Relaxed structures: HgZnO2

In HgZnO2, every Hg atom was replaced by Mg, Cu or Cd. Each began in the structure of HgZnO2, and the atoms and the lattice relaxed within its symmetry.

CdZnO2 (P3m1), held on the lattice of HgZnO2, relaxed in PBEsol (VASP):
{"group": "P3m1", "cell": {"a": 3.335, "c": 5.922}, "sites": [["Cd", "1c", "2/3", "1/3", 0.0168], ["O", "1a", 0, 0, 0.841], ["O", "1c", "2/3", "1/3", 0.3935], ["Zn", "1a", 0, 0, 0.5092]]}
